Relaxed structures: La2IrNi2

In La2IrNi2, every Ir atom was replaced by Cu, Rh or Au. Each began in the structure of La2IrNi2, and the atoms and the lattice relaxed within its symmetry.

La2IrNi2 (Immm), relaxed in PBEsol (our DFT code):
{"group": "Immm", "cell": {"a": 4.534, "b": 4.907, "c": 8.551}, "sites": [["Ir", "2b", 0, 0.5, 0.5], ["La", "4i", 0, 0, 0.3047], ["Ni", "4g", 0, 0.2478, 0]]}

La2IrNi2 (Immm), relaxed in vdW-DF3-opt1 (Quantum ESPRESSO):
{"group": "Immm", "cell": {"a": 4.552, "b": 4.941, "c": 8.58}, "sites": [["Ir", "2b", 0, 0.5, 0.5], ["La", "4i", 0, 0, 0.3041], ["Ni", "4g", 0, 0.2489, 0]]}

La2IrNi2 (Immm), relaxed in r2SCAN+rVV10 (our DFT code):
{"group": "Immm", "cell": {"a": 4.574, "b": 4.924, "c": 8.601}, "sites": [["Ir", "2b", 0, 0.5, 0.5], ["La", "4i", 0, 0, 0.3052], ["Ni", "4g", 0, 0.246, 0]]}

La2IrNi2 (Immm), relaxed in HSE06 (our DFT code):
{"group": "Immm", "cell": {"a": 4.685, "b": 4.973, "c": 8.415}, "sites": [["Ir", "2b", 0, 0.5, 0.5], ["La", "4i", 0, 0, 0.3046], ["Ni", "4g", 0, 0.2398, 0]]}

La2IrNi2 (Immm), relaxed in vdW-DF-C09 (SIESTA):
{"group": "Immm", "cell": {"a": 4.501, "b": 4.905, "c": 8.539}, "sites": [["Ir", "2b", 0, 0.5, 0.5], ["La", "4i", 0, 0, 0.303], ["Ni", "4g", 0, 0.2506, 0]]}

La2CuNi2 (Immm), relaxed in PBEsol (our DFT code):
{"group": "Immm", "cell": {"a": 4.372, "b": 5.185, "c": 8.312}, "sites": [["Cu", "2b", 0, 0.5, 0.5], ["La", "4i", 0, 0, 0.3066], ["Ni", "4g", 0, 0.2447, 0]]}

La2CuNi2 (Immm), relaxed in vdW-DF3-opt1 (Quantum ESPRESSO):
{"group": "Immm", "cell": {"a": 4.368, "b": 5.219, "c": 8.373}, "sites": [["Cu", "2b", 0, 0.5, 0.5], ["La", "4i", 0, 0, 0.3057], ["Ni", "4g", 0, 0.2468, 0]]}

La2CuNi2 (Immm), relaxed in r2SCAN+rVV10 (our DFT code):
{"group": "Immm", "cell": {"a": 4.424, "b": 5.21, "c": 8.345}, "sites": [["Cu", "2b", 0, 0.5, 0.5], ["La", "4i", 0, 0, 0.307], ["Ni", "4g", 0, 0.2415, 0]]}

La2CuNi2 (Immm), relaxed in HSE06 (our DFT code):
{"group": "Immm", "cell": {"a": 4.509, "b": 5.317, "c": 8.278}, "sites": [["Cu", "2b", 0, 0.5, 0.5], ["La", "4i", 0, 0, 0.3029], ["Ni", "4g", 0, 0.2476, 0]]}

La2CuNi2 (Immm), relaxed in vdW-DF-C09 (SIESTA):
{"group": "Immm", "cell": {"a": 4.332, "b": 5.156, "c": 8.327}, "sites": [["Cu", "2b", 0, 0.5, 0.5], ["La", "4i", 0, 0, 0.305], ["Ni", "4g", 0, 0.2477, 0]]}

La2RhNi2 (Immm), relaxed in PBEsol (our DFT code):
{"group": "Immm", "cell": {"a": 4.583, "b": 4.888, "c": 8.43}, "sites": [["La", "4i", 0, 0, 0.3048], ["Ni", "4g", 0, 0.2483, 0], ["Rh", "2b", 0, 0.5, 0.5]]}

La2RhNi2 (Immm), relaxed in r2SCAN+rVV10 (our DFT code):
{"group": "Immm", "cell": {"a": 4.633, "b": 4.902, "c": 8.469}, "sites": [["La", "4i", 0, 0, 0.3051], ["Ni", "4g", 0, 0.2465, 0], ["Rh", "2b", 0, 0.5, 0.5]]}

La2RhNi2 (Immm), relaxed in HSE06 (our DFT code):
{"group": "Immm", "cell": {"a": 4.714, "b": 4.966, "c": 8.336}, "sites": [["La", "4i", 0, 0, 0.3041], ["Ni", "4g", 0, 0.2423, 0], ["Rh", "2b", 0, 0.5, 0.5]]}

La2AuNi2 (Immm), relaxed in PBEsol (our DFT code) (doubtful: two programs disagree under PBEsol):
{"group": "Immm", "cell": {"a": 4.429, "b": 5.517, "c": 8.2}, "sites": [["Au", "2b", 0, 0.5, 0.5], ["La", "4i", 0, 0, 0.2965], ["Ni", "4g", 0, 0.2745, 0]]}

La2AuNi2 (Immm), relaxed in r2SCAN+rVV10 (our DFT code):
{"group": "Immm", "cell": {"a": 4.489, "b": 5.526, "c": 8.239}, "sites": [["Au", "2b", 0, 0.5, 0.5], ["La", "4i", 0, 0, 0.2964], ["Ni", "4g", 0, 0.2738, 0]]}

La2AuNi2 (Immm), relaxed in HSE06 (our DFT code):
{"group": "Immm", "cell": {"a": 4.354, "b": 5.998, "c": 8.115}, "sites": [["Au", "2b", 0, 0.5, 0.5], ["La", "4i", 0, 0, 0.2856], ["Ni", "4g", 0, 0.2963, 0]]}
